Relaxed structures: Cd4Hg2S5Te

One point defect at a time was put into Cd4Hg2S5Te: S vacancy (site 1 of 3); Te-on-S antisite (site 1 of 3); F interstitial. The perfect cell has 24 atoms. Its lattice was held, and the atoms relaxed.

A neutral S vacancy (site 1 of 3) in Cd4Hg2S5Te (C222), 24-atom cell, relaxed in r2SCAN:
23
Lattice="6.0271 0 6.0221 -6.0271 0 6.0221 3.0135 -8.9472 0" pbc="T T T"
Cd 1.625 -7.348 1.643
Cd 1.862 -1.836 1.7
S 0.023 -8.881 2.99
S 3.143 -5.861 3.036
S 0.11 -3.179 3.061
S 3.04 -0.024 3.137
Cd -1.211 -1.338 4.037
Cd 4.576 -7.384 4.511
Cd -1.417 -7.324 4.514
Cd 4.509 -1.647 4.495
Hg 1.53 -5.037 4.681
S 2.969 -3.062 5.985
S 6.088 -5.999 6.109
Te -5.831 -0.174 6.147
Te 2.925 -8.944 6.155
S -0.252 -5.763 6.198
Hg -2.186 -3.654 6.987
Hg 4.543 -4.324 7.461
Cd 1.237 -7.259 7.679
Cd 1.665 -1.648 7.651
S 3.038 -5.935 9.029
S 0.005 -3.005 8.994
Hg 1.159 -4.752 10.262

A neutral S vacancy (site 1 of 3) in Cd4Hg2S5Te (C222), 24-atom cell, relaxed in PBEsol:
23
Lattice="5.966 0 5.9646 -5.966 0 5.9646 2.983 -8.8745 0" pbc="T T T"
Cd 1.608 -7.299 1.638
Cd 1.937 -1.891 1.616
S 0.009 -8.805 2.966
S 3.078 -5.808 3.024
S 0.114 -3.137 2.985
S 2.992 -0.027 3.087
Cd -1.18 -1.312 3.975
Cd 4.473 -1.586 4.446
Cd -1.409 -7.268 4.486
Cd 4.503 -7.336 4.451
Hg 1.492 -4.788 4.629
S 2.963 -3.008 5.944
S 6.016 -5.979 6.047
Te 2.878 -8.87 6.105
S -0.264 -5.691 6.13
Te -5.747 -0.188 6.116
Hg -2.091 -3.746 7.013
Hg 4.482 -4.369 7.396
Cd 1.194 -7.19 7.593
Cd 1.637 -1.624 7.586
S 2.997 -5.901 8.941
S -0.009 -2.986 8.907
Hg 1.142 -4.72 10.176

A neutral Te-on-S antisite (site 1 of 3) in Cd4Hg2S5Te (C222), 24-atom cell, relaxed in r2SCAN:
24
Lattice="6.0271 0 6.0221 -6.0271 0 6.0221 3.0135 -8.9472 0" pbc="T T T"
Cd 1.401 -7.265 1.597
Cd 1.466 -1.446 1.779
S 0.001 -3.089 3.016
S 6.047 -8.908 3.082
S 3.008 -5.928 3.052
Cd -1.492 -1.458 4.229
Cd -1.419 -7.351 4.4
Cd 4.605 -7.325 4.448
Cd 4.458 -1.631 4.402
Hg 1.519 -4.476 4.601
Te 8.996 -8.898 6.021
S 0.053 -6.026 6.009
S 5.981 -5.928 6.033
S 3.01 -2.981 6.022
Te -3.013 -2.932 6.029
Te 0.047 -0.029 6.02
Hg -1.434 -4.613 7.513
Hg 4.483 -4.459 7.474
Cd 1.445 -7.417 7.624
Cd 1.582 -1.644 7.666
S 6.005 -8.897 8.96
S 3.021 -5.952 8.99
S -0.008 -3.077 9.031
Hg 1.467 -4.585 10.512

A neutral Te-on-S antisite (site 1 of 3) in Cd4Hg2S5Te (C222), 24-atom cell, relaxed in PBEsol:
24
Lattice="5.966 0 5.9646 -5.966 0 5.9646 2.983 -8.8745 0" pbc="T T T"
Cd 1.39 -7.21 1.575
Cd 1.455 -1.433 1.769
S 2.976 -5.88 3.021
S 0 -3.066 2.986
S 5.988 -8.834 3.06
Cd -1.478 -1.442 4.179
Cd -1.402 -7.295 4.359
Cd 4.557 -7.264 4.41
Cd 4.413 -1.62 4.363
Hg 1.502 -4.44 4.55
Te 8.909 -8.832 5.963
S 0.052 -5.977 5.952
S 5.924 -5.876 5.975
S 2.979 -2.96 5.964
Te -2.977 -2.897 5.973
Te 0.041 -0.029 5.962
Hg -1.419 -4.579 7.445
Hg 4.436 -4.427 7.407
Cd 1.428 -7.356 7.554
Cd 1.564 -1.632 7.587
S 5.941 -8.823 8.866
S 2.989 -5.903 8.91
S -0.009 -3.052 8.943
Hg 1.452 -4.539 10.411

A neutral F interstitial in Cd4Hg2S5Te (C222), 24-atom cell, relaxed in r2SCAN:
25
Lattice="6.0271 0 6.0221 -6.0271 0 6.0221 3.0135 -8.9472 0" pbc="T T T"
Te -0.001 -0.012 0.134
Cd 1.41 -7.26 1.683
Cd 1.609 -1.624 1.767
S 6.012 -8.919 3.128
S 0.016 -8.771 3.132
S 3.039 -5.959 3.147
S 0.081 -3.1 3.124
Cd -1.672 -1.683 4.43
Cd 4.405 -1.586 4.5
Cd 4.606 -7.364 4.59
Cd -1.432 -7.295 4.558
Hg 1.535 -4.507 4.671
S 6.011 -5.89 6.115
S 3.023 -3.01 6.058
Te 0.006 -0.133 6.132
S 0.011 -5.939 6.17
S -3.017 -3.028 6.223
Hg -1.518 -4.481 7.649
Hg 4.46 -4.447 7.642
Cd 1.441 -7.399 7.71
Cd 1.695 -1.656 7.847
S 2.983 -5.972 9.139
S -0.078 -3.035 9.16
F 3.016 -2.867 9.151
Hg 1.536 -4.419 10.649

A neutral F interstitial in Cd4Hg2S5Te (C222), 24-atom cell, relaxed in PBEsol:
25
Lattice="5.966 0 5.9646 -5.966 0 5.9646 2.983 -8.8745 0" pbc="T T T"
Te -0.001 -0.014 0.132
Cd 1.397 -7.211 1.67
Cd 1.595 -1.61 1.75
S 5.953 -8.846 3.097
S 0.016 -8.711 3.104
S 3.006 -5.907 3.115
S 0.076 -3.071 3.093
Cd -1.645 -1.659 4.399
Cd 4.557 -7.305 4.54
Cd -1.417 -7.24 4.513
Cd 4.358 -1.575 4.459
Hg 1.519 -4.467 4.623
S 2.991 -2.985 6.007
S 0.009 -5.888 6.109
S 5.951 -5.849 6.058
Te 0.005 -0.123 6.074
S -2.987 -3.001 6.158
Cd 1.426 -7.332 7.637
Hg -1.503 -4.441 7.576
Hg 4.425 -4.418 7.562
Cd 1.667 -1.631 7.764
S 2.955 -5.919 9.053
S -0.074 -3.01 9.074
F 2.985 -2.852 9.064
Hg 1.514 -4.392 10.553
